Relaxed structures: InAlAsSb

Films of InAlAsSb with (11-20) faces were cut to different thicknesses. Each has the bulk's composition, and bare surfaces. Indices refer to the conventional cell of the ordered crystal (P3m1). The in-plane lattice was held at the bulk's, and all atoms relaxed.

The (11-20) surface of InAlAsSb (P3m1), 4.3 Å film, relaxed in PBEsol (GPAW):
8
Lattice="7.0748 0 0 0 7.4697 0 0 0 15.1635" pbc="T T F"
Sb 6.154 3.648 6.176
As 2.418 1.327 6.288
Al 0.22 1.545 7.279
In 3.596 3.44 7.254
Al 0.22 5.28 7.885
In 3.596 7.175 7.91
As 2.418 5.062 8.875
Sb 6.154 7.383 8.987

The (11-20) surface of InAlAsSb (P3m1), 8.7 Å film, relaxed in PBEsol (GPAW):
16
Lattice="7.0748 0 0 0 7.4697 0 0 0 19.4904" pbc="T T F"
Sb 6.28 3.873 6.178
As 2.525 1.146 6.337
Al 0.297 1.678 7.109
In 3.698 3.346 7.057
Al 7.066 4.885 8.522
In 3.332 0.044 8.587
As 2.475 4.994 8.682
Sb 6.177 7.422 8.727
As 2.475 1.259 10.808
Sb 6.177 3.688 10.763
In 3.332 3.778 10.903
Al 7.066 1.15 10.968
Al 0.297 5.413 12.382
In 3.698 7.081 12.433
As 2.525 4.881 13.153
Sb 6.28 0.138 13.312
